Relaxed structures from a DFT study of interstitial Mn in GaN (P63mc)

They can include metastable forms and reference structures, such as a clean host or a free molecule. Learned potentials proposed many of the starting structures, and made any amorphous part.

A periodic cell (Ga70MnN70, charge +3, atomic moments summing to 3.8 μB), relaxed in r2SCAN:
141
Lattice="9.5516 5.5146 -5.1844 3.1839 11.0292 5.1844 11.1435 -2.7573 5.1844" pbc="T T T"
Mn 9.571 5.529 -4.147
N 11.101 4.609 -3.271
N 8.065 4.655 -3.29
N 9.543 7.34 -3.263
Ga 6.352 3.667 -2.6
Ga 9.573 3.531 -2.487
Ga 7.852 6.534 -2.488
Ga 11.256 6.511 -2.48
N 6.386 3.687 -0.668
N 12.728 3.687 -0.662
N 9.556 9.184 -0.657
N 9.556 3.671 -0.604
N 15.919 3.674 -0.642
N 7.959 6.441 -0.605
N 11.153 6.441 -0.596
N 14.333 6.437 -0.636
N 12.741 9.193 -0.636
N 11.139 11.946 -0.644
N 1.518 0.878 -0.549
Ga 3.187 1.84 0.023
Ga 6.37 1.843 -0.005
Ga 9.543 1.815 0.015
Ga 12.731 1.844 -0.015
Ga 4.781 4.595 -0.006
Ga 7.959 4.597 0.02
Ga 11.155 4.594 0.027
Ga 14.323 4.605 -0.003
Ga 17.487 4.604 0.005
Ga 6.343 7.358 0.014
Ga 9.555 7.369 0.028
Ga 12.764 7.37 0.036
Ga 15.922 7.358 0.006
Ga 7.962 10.106 -0.014
Ga 11.148 10.102 -0.001
Ga 14.334 10.107 0.005
Ga 12.732 12.834 -0.001
N 4.767 -0.906 1.946
N 6.375 1.847 1.943
N 9.542 1.849 1.949
N 15.94 1.844 1.941
N 12.761 1.857 1.933
N 1.6 4.59 1.946
N 4.788 4.598 1.943
N 14.322 4.606 1.945
N 6.371 7.342 1.948
N 19.097 7.35 1.944
N 7.987 10.125 1.935
N 11.149 10.101 1.947
N 12.734 12.827 1.948
N 9.566 12.882 1.941
N 15.907 12.872 1.943
N 3.214 1.858 1.962
N 7.96 4.597 1.951
N 11.146 4.6 1.96
N 17.477 4.617 1.952
N 9.555 7.356 1.962
N 12.742 7.358 1.973
N 15.914 7.36 1.956
N 14.329 10.104 1.955
N 17.503 10.11 1.953
Ga 11.154 0.974 2.529
Ga 6.418 9.175 2.528
Ga 4.807 0.928 2.604
Ga 7.96 0.927 2.594
Ga 14.33 0.919 2.59
Ga 3.205 3.704 2.603
Ga 6.374 3.68 2.599
Ga 9.55 3.688 2.589
Ga 12.74 3.689 2.591
Ga 15.889 3.683 2.596
Ga 4.782 6.43 2.591
Ga 7.967 6.429 2.589
Ga 11.148 6.438 2.602
Ga 14.331 6.439 2.606
Ga 17.494 6.462 2.6
Ga 20.695 6.48 2.59
Ga 9.563 9.191 2.593
Ga 12.74 9.193 2.607
Ga 15.916 9.191 2.6
Ga 19.093 9.196 2.586
Ga 11.132 11.919 2.597
Ga 14.339 11.921 2.599
Ga 17.506 11.943 2.586
Ga 7.96 11.953 2.591
Ga 15.949 14.689 2.587
N 7.967 0.914 4.547
N 14.325 0.904 4.543
N 11.149 1.06 4.489
N 6.371 3.676 4.546
N 9.547 3.697 4.535
N 12.749 3.697 4.539
N 15.916 3.67 4.54
N 4.778 6.436 4.544
N 7.974 6.421 4.536
N 6.486 9.129 4.489
N 3.184 9.192 4.546
N 9.575 9.194 4.542
N 19.085 9.179 4.539
N 11.137 11.947 4.543
N 17.492 11.941 4.539
N 20.595 11.89 4.49
N 7.945 11.954 4.544
N 9.573 -1.85 4.569
N 11.149 6.438 4.552
N 14.335 6.44 4.562
N 17.51 6.431 4.551
N 12.744 9.195 4.563
N 15.917 9.191 4.558
N 14.323 11.949 4.55
Ga 11.108 -0.695 5.012
Ga 4.935 9.965 4.995
Ga 22.139 12.769 4.967
Ga 9.52 1.889 5.18
Ga 12.775 1.885 5.184
Ga 7.959 4.597 5.186
Ga 11.145 4.598 5.169
Ga 14.333 4.605 5.184
Ga 6.393 7.302 5.178
Ga 9.552 7.356 5.169
Ga 12.737 7.355 5.182
Ga 15.922 7.359 5.186
Ga 8.015 10.122 5.183
Ga 11.154 10.11 5.189
Ga 14.332 10.111 5.188
Ga 17.502 10.106 5.187
Ga 20.672 10.063 5.174
Ga 19.053 12.872 5.175
N 11.138 4.577 7.121
N 14.33 4.587 7.14
N 9.529 7.362 7.121
N 11.139 10.115 7.149
N 12.725 7.348 7.158
N 15.933 7.349 7.164
N 14.328 10.127 7.166
N 17.501 10.106 7.158
Ga 11.1 6.411 7.706
Ga 14.327 6.42 7.731
Ga 12.728 9.196 7.742
Ga 12.732 3.68 7.772
Ga 9.548 9.189 7.774
Ga 15.908 9.187 7.764

A periodic cell (Ga70MnN70, charge +1, atomic moments summing to 3.7 μB), relaxed in r2SCAN:
141
Lattice="9.5516 5.5146 -5.1844 3.1839 11.0292 5.1844 11.1435 -2.7573 5.1844" pbc="T T T"
Mn 9.55 5.514 -3.679
N 7.891 4.556 -3.259
N 11.208 4.563 -3.252
N 9.556 7.425 -3.253
Ga 6.323 3.651 -2.587
Ga 9.548 3.524 -2.452
Ga 7.827 6.507 -2.451
Ga 11.279 6.512 -2.452
N 1.622 0.936 -0.682
N 6.367 3.674 -0.638
N 9.55 3.652 -0.563
N 12.736 3.677 -0.642
N 15.916 3.675 -0.635
N 7.938 6.444 -0.562
N 11.167 6.446 -0.561
N 14.333 6.434 -0.631
N 9.553 9.189 -0.642
N 12.74 9.193 -0.631
N 11.141 11.944 -0.636
Ga 3.198 1.846 -0.003
Ga 6.371 1.835 0.007
Ga 9.548 1.798 0.037
Ga 12.738 1.836 -0.006
Ga 4.776 4.599 0.007
Ga 7.946 4.587 0.032
Ga 11.156 4.587 0.029
Ga 14.327 4.597 0.005
Ga 17.504 4.598 -0.002
Ga 6.332 7.369 0.037
Ga 9.551 7.367 0.029
Ga 12.771 7.372 0.047
Ga 15.924 7.356 0.008
Ga 7.96 10.112 -0.006
Ga 11.145 10.108 0.005
Ga 14.333 10.112 0.008
Ga 12.734 12.857 -0.002
N 12.738 1.843 1.944
N 19.098 7.36 1.95
N 7.965 10.11 1.944
N 15.923 12.86 1.95
N 4.792 -0.915 1.955
N 6.381 1.842 1.957
N 9.548 1.833 1.97
N 15.905 1.838 1.95
N 3.227 1.863 1.957
N 1.604 4.607 1.955
N 4.786 4.605 1.957
N 7.955 4.593 1.969
N 11.14 4.594 1.967
N 14.316 4.599 1.955
N 17.472 4.616 1.957
N 6.361 7.353 1.971
N 9.548 7.351 1.967
N 12.741 7.356 1.981
N 15.914 7.357 1.957
N 11.141 10.098 1.954
N 14.329 10.104 1.957
N 17.51 10.11 1.953
N 12.733 12.822 1.956
N 9.544 12.855 1.95
Ga 4.808 0.92 2.602
Ga 7.962 0.914 2.603
Ga 11.149 0.932 2.572
Ga 14.318 0.916 2.591
Ga 3.2 3.704 2.602
Ga 6.367 3.676 2.605
Ga 9.547 3.675 2.599
Ga 12.732 3.676 2.595
Ga 15.889 3.672 2.595
Ga 4.772 6.438 2.603
Ga 7.955 6.432 2.599
Ga 11.143 6.434 2.6
Ga 14.331 6.433 2.602
Ga 17.502 6.458 2.596
Ga 20.699 6.483 2.594
Ga 6.381 9.19 2.573
Ga 9.549 9.188 2.595
Ga 12.736 9.194 2.603
Ga 15.92 9.192 2.593
Ga 19.102 9.198 2.586
Ga 7.952 11.942 2.591
Ga 11.124 11.924 2.595
Ga 14.343 11.928 2.595
Ga 17.516 11.944 2.586
Ga 15.963 14.685 2.594
N 9.53 -1.827 4.507
N 14.331 0.923 4.546
N 11.149 0.961 4.522
N 9.549 3.679 4.546
N 12.736 3.678 4.542
N 15.916 3.674 4.544
N 7.961 6.429 4.546
N 11.141 6.431 4.548
N 17.511 6.433 4.546
N 3.183 9.163 4.506
N 6.406 9.174 4.522
N 9.553 9.189 4.542
N 15.921 9.191 4.544
N 19.101 9.185 4.536
N 7.966 11.948 4.546
N 11.141 11.944 4.545
N 14.327 11.947 4.546
N 17.506 11.948 4.536
N 20.654 11.924 4.512
N 7.96 0.919 4.553
N 6.368 3.675 4.553
N 4.776 6.432 4.553
N 14.329 6.43 4.551
N 12.734 9.192 4.551
Ga 11.148 -0.86 5.061
Ga 4.827 10.085 5.061
Ga 22.23 12.833 5.059
Ga 9.545 1.849 5.183
Ga 12.748 1.851 5.188
Ga 7.96 4.595 5.187
Ga 11.143 4.592 5.179
Ga 14.322 4.592 5.181
Ga 6.374 7.342 5.183
Ga 9.549 7.353 5.179
Ga 12.732 7.35 5.175
Ga 15.917 7.355 5.176
Ga 7.977 10.113 5.188
Ga 11.138 10.106 5.181
Ga 14.329 10.106 5.176
Ga 17.515 10.112 5.171
Ga 20.686 10.096 5.182
Ga 19.087 12.867 5.182
N 11.144 4.589 7.128
N 14.328 4.588 7.128
N 12.728 7.349 7.129
N 9.545 7.357 7.128
N 15.925 7.351 7.13
N 11.138 10.115 7.128
N 14.329 10.116 7.13
N 17.521 10.116 7.12
Ga 11.126 6.424 7.743
Ga 14.326 6.425 7.736
Ga 12.728 9.195 7.737
Ga 15.932 9.198 7.734
Ga 12.737 3.688 7.78
Ga 9.562 9.187 7.78

A periodic cell (Ga70MnN70, atomic moments summing to 2.8 μB), relaxed in r2SCAN:
141
Lattice="9.5516 5.5146 -5.1844 3.1839 11.0292 5.1844 11.1435 -2.7573 5.1844" pbc="T T T"
Mn 9.272 5.701 -3.479
N 9.894 7.507 -3.356
N 7.979 4.276 -3.34
N 11.165 4.586 -3.244
Ga 6.353 3.631 -2.604
Ga 9.583 3.52 -2.5
Ga 11.321 6.485 -2.497
Ga 7.655 6.582 -2.355
N 1.644 0.908 -0.701
N 9.555 3.648 -0.584
N 6.368 3.671 -0.647
N 12.733 3.674 -0.648
N 15.915 3.673 -0.637
N 11.174 6.439 -0.58
N 14.342 6.43 -0.629
N 9.553 9.184 -0.65
N 12.741 9.188 -0.638
N 11.147 11.948 -0.634
N 7.871 6.472 -0.469
Ga 3.2 1.833 0.002
Ga 6.38 1.833 -0.001
Ga 9.555 1.804 0.025
Ga 12.744 1.836 -0.009
Ga 4.779 4.591 0.006
Ga 7.95 4.584 0.015
Ga 11.149 4.587 0.013
Ga 14.323 4.592 -0.001
Ga 17.507 4.593 0.008
Ga 9.549 7.354 0.003
Ga 12.767 7.364 0.035
Ga 15.929 7.356 0.005
Ga 7.961 10.105 -0.005
Ga 11.145 10.105 -0.005
Ga 14.332 10.106 0.004
Ga 12.74 12.865 0.006
Ga 6.281 7.397 0.092
N 12.745 1.838 1.941
N 14.279 4.6 1.949
N 7.956 10.097 1.946
N 11.14 10.091 1.947
N 9.533 12.823 1.949
N 4.794 -0.921 1.958
N 6.41 1.842 1.951
N 9.558 1.828 1.963
N 15.919 1.838 1.953
N 3.3 1.853 1.955
N 1.629 4.638 1.956
N 4.795 4.605 1.956
N 7.96 4.591 1.962
N 11.13 4.59 1.959
N 17.348 4.675 1.962
N 9.55 7.348 1.955
N 19.108 7.341 1.951
N 6.341 7.367 2.014
N 12.737 7.354 1.973
N 15.9 7.376 1.953
N 14.333 10.091 1.952
N 17.518 10.105 1.95
N 12.77 12.783 1.955
N 15.932 12.857 1.951
Ga 4.845 0.916 2.602
Ga 7.977 0.908 2.602
Ga 11.156 0.924 2.571
Ga 14.328 0.911 2.591
Ga 3.207 3.692 2.59
Ga 6.375 3.675 2.598
Ga 9.544 3.669 2.594
Ga 12.711 3.671 2.594
Ga 15.832 3.672 2.607
Ga 4.761 6.433 2.615
Ga 7.954 6.433 2.586
Ga 11.139 6.43 2.59
Ga 14.324 6.434 2.597
Ga 17.48 6.49 2.603
Ga 20.735 6.46 2.579
Ga 6.366 9.205 2.606
Ga 9.547 9.184 2.587
Ga 12.735 9.191 2.595
Ga 15.921 9.199 2.591
Ga 19.112 9.186 2.584
Ga 7.953 11.929 2.593
Ga 11.139 11.925 2.581
Ga 14.358 11.911 2.594
Ga 17.525 11.944 2.585
Ga 15.942 14.695 2.584
N 9.521 -1.82 4.49
N 11.154 0.947 4.511
N 14.333 0.914 4.545
N 6.37 3.674 4.547
N 9.549 3.668 4.545
N 12.727 3.671 4.539
N 7.962 6.426 4.541
N 11.142 6.426 4.541
N 14.327 6.431 4.544
N 3.213 9.162 4.492
N 9.552 9.186 4.536
N 12.736 9.191 4.544
N 15.924 9.197 4.539
N 19.107 9.18 4.533
N 7.975 11.943 4.545
N 11.15 11.943 4.535
N 14.337 11.943 4.546
N 17.517 11.948 4.536
N 20.67 11.928 4.506
N 7.962 0.916 4.553
N 15.895 3.674 4.558
N 4.777 6.424 4.559
N 17.502 6.443 4.552
N 6.388 9.185 4.551
Ga 11.188 -0.895 5.073
Ga 4.793 10.104 5.143
Ga 22.278 12.824 5.078
Ga 9.557 1.831 5.18
Ga 12.746 1.837 5.192
Ga 7.963 4.592 5.182
Ga 11.139 4.587 5.177
Ga 14.303 4.593 5.186
Ga 6.373 7.345 5.181
Ga 9.55 7.35 5.171
Ga 12.731 7.35 5.171
Ga 15.912 7.364 5.175
Ga 7.971 10.112 5.191
Ga 11.137 10.107 5.171
Ga 14.33 10.106 5.177
Ga 17.524 10.111 5.17
Ga 20.693 10.101 5.185
Ga 19.105 12.866 5.182
N 11.145 4.589 7.125
N 14.33 4.598 7.129
N 12.735 7.348 7.121
N 9.553 7.353 7.122
N 15.926 7.354 7.116
N 11.134 10.114 7.116
N 14.334 10.11 7.125
N 17.526 10.113 7.117
Ga 11.136 6.426 7.745
Ga 14.339 6.433 7.74
Ga 12.726 9.195 7.737
Ga 15.938 9.19 7.736
Ga 12.744 3.696 7.781
Ga 9.563 9.182 7.778

A periodic cell (Ga70MnN70, charge +2, atomic moments summing to 4.7 μB), relaxed in r2SCAN:
141
Lattice="9.5516 5.5146 -5.1844 3.1839 11.0292 5.1844 11.1435 -2.7573 5.1844" pbc="T T T"
Mn 9.55 5.517 -4.046
N 7.947 4.589 -3.239
N 11.153 4.593 -3.238
N 9.554 7.365 -3.238
Ga 6.334 3.658 -2.585
Ga 9.551 3.538 -2.488
Ga 7.838 6.504 -2.487
Ga 11.267 6.506 -2.482
N 1.586 0.916 -0.634
N 6.367 3.676 -0.644
N 9.552 3.67 -0.597
N 12.736 3.682 -0.648
N 15.92 3.673 -0.638
N 7.954 6.438 -0.597
N 11.156 6.441 -0.591
N 14.332 6.436 -0.635
N 9.557 9.188 -0.648
N 12.739 9.193 -0.635
N 11.14 11.95 -0.638
Ga 3.202 1.849 0.004
Ga 6.37 1.838 0.005
Ga 9.543 1.813 0.019
Ga 12.732 1.842 -0.011
Ga 4.776 4.599 0.005
Ga 7.946 4.588 0.023
Ga 11.157 4.591 0.025
Ga 14.326 4.602 0.005
Ga 17.495 4.604 0.003
Ga 6.341 7.359 0.019
Ga 9.553 7.368 0.024
Ga 12.764 7.37 0.038
Ga 15.921 7.358 0.008
Ga 7.96 10.106 -0.011
Ga 11.148 10.107 0.005
Ga 14.332 10.11 0.007
Ga 12.734 12.849 0.003
N 15.915 1.837 1.948
N 12.747 1.852 1.938
N 19.102 7.349 1.946
N 7.976 10.115 1.938
N 9.547 12.866 1.948
N 15.915 12.87 1.946
N 4.781 -0.913 1.951
N 6.378 1.841 1.953
N 9.542 1.844 1.954
N 3.222 1.861 1.955
N 1.599 4.599 1.951
N 4.783 4.605 1.953
N 7.953 4.593 1.956
N 11.14 4.597 1.961
N 14.32 4.603 1.952
N 17.474 4.614 1.954
N 6.367 7.344 1.954
N 9.55 7.351 1.961
N 12.739 7.356 1.974
N 15.916 7.359 1.957
N 11.145 10.102 1.952
N 14.33 10.106 1.957
N 17.509 10.11 1.952
N 12.731 12.827 1.953
Ga 11.149 0.958 2.542
Ga 6.403 9.179 2.543
Ga 4.807 0.922 2.603
Ga 7.961 0.919 2.596
Ga 14.32 0.918 2.59
Ga 3.201 3.704 2.603
Ga 6.366 3.677 2.6
Ga 9.545 3.684 2.59
Ga 12.735 3.685 2.592
Ga 15.887 3.674 2.596
Ga 4.775 6.437 2.596
Ga 7.961 6.427 2.59
Ga 11.145 6.436 2.599
Ga 14.33 6.438 2.601
Ga 17.499 6.459 2.597
Ga 20.699 6.47 2.595
Ga 9.557 9.188 2.592
Ga 12.739 9.193 2.601
Ga 15.92 9.193 2.595
Ga 19.098 9.193 2.584
Ga 7.954 11.945 2.59
Ga 11.124 11.924 2.596
Ga 14.341 11.928 2.596
Ga 17.51 11.945 2.585
Ga 15.952 14.693 2.595
N 7.963 0.917 4.548
N 14.326 0.919 4.544
N 11.149 1.027 4.5
N 6.368 3.676 4.548
N 9.546 3.69 4.538
N 12.744 3.694 4.54
N 15.914 3.674 4.544
N 4.776 6.438 4.548
N 7.969 6.422 4.537
N 11.145 6.435 4.549
N 17.51 6.429 4.548
N 6.462 9.142 4.501
N 9.57 9.19 4.54
N 19.089 9.177 4.535
N 7.958 11.947 4.544
N 11.138 11.945 4.544
N 17.492 11.943 4.535
N 20.601 11.894 4.497
N 14.322 11.95 4.547
N 9.562 -1.844 4.554
N 14.331 6.438 4.555
N 3.184 9.202 4.554
N 12.74 9.193 4.555
N 15.918 9.191 4.551
Ga 11.147 -0.747 5.02
Ga 4.925 10.028 5.022
Ga 22.137 12.781 5.022
Ga 9.527 1.875 5.181
Ga 12.764 1.879 5.186
Ga 7.958 4.595 5.185
Ga 11.143 4.596 5.172
Ga 14.328 4.604 5.187
Ga 6.387 7.314 5.18
Ga 9.551 7.353 5.172
Ga 12.734 7.353 5.18
Ga 15.919 7.356 5.18
Ga 8.008 10.116 5.186
Ga 11.15 10.108 5.187
Ga 14.329 10.11 5.18
Ga 17.508 10.109 5.176
Ga 20.672 10.068 5.183
Ga 19.055 12.869 5.183
N 11.141 4.582 7.122
N 14.327 4.598 7.142
N 12.726 7.349 7.148
N 15.929 7.35 7.148
N 9.537 7.359 7.122
N 11.144 10.11 7.142
N 14.328 10.122 7.148
N 17.511 10.111 7.134
Ga 11.109 6.415 7.721
Ga 14.327 6.431 7.749
Ga 12.732 9.194 7.749
Ga 15.925 9.195 7.746
Ga 12.733 3.684 7.777
Ga 9.556 9.187 7.778

A periodic cell (Ga70MnN70, charge +1, atomic moments summing to 3.7 μB), relaxed in r2SCAN:
141
Lattice="9.5516 5.5146 -5.1844 3.1839 11.0292 5.1844 11.1435 -2.7573 5.1844" pbc="T T T"
N 11.078 4.649 -3.283
N 7.957 4.597 -3.22
N 9.535 7.358 -3.216
Ga 6.384 3.666 -2.564
Ga 9.543 3.679 -2.584
Ga 7.951 6.434 -2.581
Ga 11.128 6.468 -2.581
N 12.73 3.979 -0.764
N 1.588 0.941 -0.646
N 15.869 3.645 -0.645
N 6.371 3.684 -0.623
N 9.55 3.68 -0.631
N 7.957 6.441 -0.632
N 11.128 6.481 -0.634
N 14.354 6.526 -0.643
N 9.565 9.197 -0.633
N 12.75 9.214 -0.633
N 11.174 11.946 -0.633
Ga 3.18 1.843 0.012
Ga 6.35 1.848 0.002
Ga 9.485 1.846 0.022
Ga 4.776 4.603 0.015
Ga 7.957 4.611 0.01
Ga 17.504 4.591 0.003
Ga 11.115 4.65 -0.005
Ga 6.364 7.351 0.006
Ga 9.542 7.373 0.006
Ga 12.73 7.388 0.003
Ga 15.941 7.397 0.015
Ga 7.973 10.091 0.006
Ga 11.155 10.116 0.002
Ga 14.341 10.125 0.011
Ga 12.757 12.871 0.011
Ga 14.33 4.769 0.068
Ga 12.461 1.704 0.289
N 4.805 -0.874 1.903
N 6.369 1.855 1.95
N 11.147 4.595 1.943
N 17.525 10.023 1.897
N 3.179 1.847 1.962
N 9.538 1.836 1.971
N 15.924 1.827 1.98
N 1.593 4.597 1.966
N 4.778 4.607 1.963
N 7.968 4.604 1.96
N 14.319 4.605 1.982
N 17.498 4.588 1.95
N 15.919 7.349 1.964
N 19.099 7.336 1.968
N 6.373 7.357 1.959
N 9.557 7.359 1.957
N 12.743 7.361 1.953
N 7.967 10.113 1.958
N 11.158 10.119 1.953
N 14.344 10.128 1.968
N 9.562 12.87 1.953
N 12.76 12.873 1.968
N 15.976 12.898 2.004
N 12.671 1.808 2.14
Ga 17.626 11.823 2.434
Ga 15.868 14.858 2.443
Ga 4.781 0.95 2.591
Ga 7.941 0.927 2.603
Ga 14.335 0.903 2.626
Ga 3.188 3.689 2.601
Ga 6.369 3.689 2.589
Ga 9.558 3.678 2.591
Ga 12.724 3.697 2.633
Ga 15.917 3.675 2.603
Ga 4.788 6.441 2.609
Ga 7.966 6.443 2.591
Ga 11.151 6.436 2.583
Ga 17.507 6.426 2.603
Ga 20.697 6.435 2.602
Ga 14.327 6.454 2.621
Ga 6.379 9.193 2.592
Ga 9.566 9.2 2.58
Ga 12.745 9.2 2.593
Ga 15.918 9.183 2.6
Ga 19.126 9.16 2.604
Ga 7.964 11.955 2.583
Ga 11.156 11.952 2.592
Ga 14.357 11.966 2.617
Ga 11.067 0.876 2.695
Mn 17.162 13.569 4.127
N 17.8 11.781 4.405
N 6.376 3.698 4.536
N 9.569 3.661 4.538
N 15.919 3.676 4.55
N 11.161 6.416 4.529
N 3.211 9.186 4.537
N 9.569 9.201 4.527
N 12.727 9.168 4.545
N 20.8 11.923 4.541
N 7.951 11.97 4.53
N 11.116 11.951 4.545
N 9.542 -1.845 4.554
N 7.949 0.913 4.554
N 11.123 0.907 4.613
N 14.331 0.922 4.567
N 12.741 3.68 4.572
N 4.803 6.447 4.566
N 7.978 6.439 4.552
N 14.338 6.433 4.562
N 17.517 6.427 4.552
N 6.383 9.202 4.553
N 15.923 9.19 4.552
N 19.14 9.15 4.55
N 14.225 11.893 4.576
Ga 7.978 4.581 5.136
Ga 9.586 7.363 5.137
Ga 4.775 10.133 5.139
Ga 7.985 10.133 5.141
Ga 11.134 -0.929 5.213
Ga 9.537 1.835 5.213
Ga 12.734 1.838 5.201
Ga 11.145 4.591 5.197
Ga 14.335 4.594 5.202
Ga 12.737 7.336 5.187
Ga 15.933 7.346 5.195
Ga 6.394 7.367 5.192
Ga 11.152 10.115 5.179
Ga 14.305 10.054 5.207
Ga 17.547 10.06 5.177
Ga 20.725 10.086 5.186
Ga 22.342 12.865 5.2
Ga 19.264 12.78 5.252
N 11.149 4.588 7.147
N 14.339 4.594 7.149
N 12.753 7.348 7.135
N 9.611 7.357 7.082
N 15.931 7.358 7.145
N 11.158 10.119 7.138
N 17.511 10.117 7.127
N 14.319 10.103 7.155
Ga 9.571 9.201 7.721
Ga 12.749 3.675 7.786
Ga 11.175 6.425 7.775
Ga 14.34 6.43 7.775
Ga 12.734 9.173 7.787
Ga 15.923 9.198 7.775

A periodic cell (Ga36MnN36, charge +2, atomic moments summing to 4.7 μB), relaxed in r2SCAN:
73
Lattice="9.5516 0 0 4.7758 8.2719 0 0 0 10.3689" pbc="T T T"
Ga 6.387 1.853 0.008
Ga 9.529 1.853 0.008
Ga 4.776 4.597 0.009
Ga 7.958 4.574 0.008
Ga 11.14 4.597 0.01
Ga 12.734 7.356 0.009
Ga 3.182 1.972 0.111
Ga 6.253 7.291 0.113
Ga 9.664 7.29 0.114
N 6.359 1.835 1.944
N 9.548 1.835 1.945
N 7.953 4.597 1.945
N 3.178 1.846 2.005
N 4.764 4.597 1.951
N 11.143 4.597 1.952
N 6.354 7.347 2.006
N 9.553 7.347 2.006
N 12.729 7.345 1.952
Ga 1.574 0.925 2.613
Ga 4.781 0.925 2.614
Ga 7.953 0.91 2.575
Ga 3.178 3.699 2.627
Ga 6.355 3.678 2.576
Ga 9.552 3.678 2.575
Ga 4.749 6.42 2.627
Ga 7.953 6.419 2.613
Ga 11.158 6.421 2.627
N 7.958 0.909 4.518
N 6.356 3.685 4.518
N 9.56 3.685 4.518
N 1.585 0.925 4.561
N 4.779 0.925 4.562
N 3.182 3.684 4.566
N 4.77 6.433 4.565
N 7.958 6.43 4.562
N 11.146 6.433 4.566
Ga 6.391 1.855 5.124
Ga 9.524 1.856 5.124
Ga 7.958 4.569 5.123
Ga 3.182 1.847 5.162
Ga 4.776 4.597 5.19
Ga 11.14 4.597 5.19
Ga 6.36 7.353 5.159
Ga 9.556 7.352 5.161
Ga 12.734 7.357 5.19
N 3.176 1.824 7.145
N 6.428 1.876 7.081
N 9.475 1.878 7.081
N 7.954 4.512 7.081
N 4.771 4.592 7.143
N 11.134 4.592 7.142
N 6.369 7.356 7.142
N 9.533 7.356 7.145
N 12.728 7.353 7.142
Ga 1.452 0.992 7.617
Ga 4.9 0.994 7.617
Ga 7.95 6.28 7.615
Ga 7.952 0.907 7.775
Ga 3.176 3.684 7.775
Ga 6.351 3.679 7.775
Ga 9.554 3.68 7.777
Ga 4.76 6.427 7.775
Ga 11.144 6.427 7.775
Mn 3.18 0 8.928
N 1.581 0.925 9.729
N 4.781 0.925 9.729
N 7.958 0.919 9.721
N 3.182 3.706 9.724
N 6.365 3.679 9.721
N 9.551 3.679 9.722
N 4.752 6.423 9.724
N 7.957 6.426 9.73
N 11.164 6.422 9.724

A periodic cell (Ga36MnN36, charge +4, net moment 3 μB), relaxed in HSE06:
73
Lattice="9.5516 0 0 4.7758 8.2719 0 0 0 10.3689" pbc="T T T"
Ga 3.207 1.851 0.024
Ga 6.359 1.851 0.023
Ga 4.784 4.581 0.026
Mn 4.778 8.261 1.013
N 9.56 1.684 1.879
N 7.955 4.588 1.939
N 11.155 4.584 1.938
N 6.244 7.431 1.882
N 9.553 7.362 1.937
N 12.86 7.421 1.876
N 3.203 1.846 1.966
N 6.355 1.847 1.965
N 4.78 4.574 1.967
Ga 4.779 0.931 2.624
Ga 3.197 3.667 2.625
Ga 6.362 3.669 2.625
Ga 9.552 3.719 2.598
Ga 8.002 6.406 2.598
Ga 11.099 6.404 2.601
Ga 1.714 0.987 2.732
Ga 7.843 0.986 2.731
Ga 4.778 6.291 2.736
N 9.557 3.66 4.511
N 7.95 6.444 4.511
N 11.163 6.442 4.512
N 1.604 0.924 4.611
N 4.783 0.931 4.557
N 7.96 0.924 4.609
N 3.2 3.674 4.558
N 6.365 3.674 4.559
N 4.782 6.428 4.612
Ga 9.557 1.849 5.219
Ga 3.212 1.853 5.237
Ga 6.352 1.853 5.237
Ga 4.782 4.572 5.24
Ga 7.953 4.589 5.161
Ga 11.162 4.588 5.162
Ga 12.732 7.35 5.219
Ga 6.382 7.35 5.22
Ga 9.556 7.371 5.16
N 7.95 4.585 7.099
N 11.158 4.585 7.099
N 9.553 7.366 7.098
N 3.184 1.835 7.183
N 6.372 1.835 7.184
N 9.554 1.843 7.175
N 4.778 4.599 7.188
N 6.377 7.347 7.177
N 12.731 7.347 7.177
Ga 1.596 0.919 7.748
Ga 7.961 0.919 7.75
Ga 9.553 3.718 7.694
Ga 4.778 6.433 7.749
Ga 8.002 6.408 7.691
Ga 11.106 6.409 7.691
Ga 4.778 0.914 7.786
Ga 3.183 3.677 7.787
Ga 6.374 3.677 7.787
N 4.783 0.921 9.744
N 3.192 3.68 9.745
N 6.375 3.68 9.745
N 9.557 3.786 9.662
N 8.063 6.377 9.66
N 11.054 6.379 9.659
N 1.55 0.892 9.804
N 8.018 0.89 9.808
N 4.782 6.504 9.818
Ga 9.559 2.039 10.144
Ga 6.554 7.258 10.133
Ga 12.561 7.256 10.136
Ga 7.951 4.587 10.361
Ga 11.165 4.587 10.357
Ga 9.558 7.373 10.355
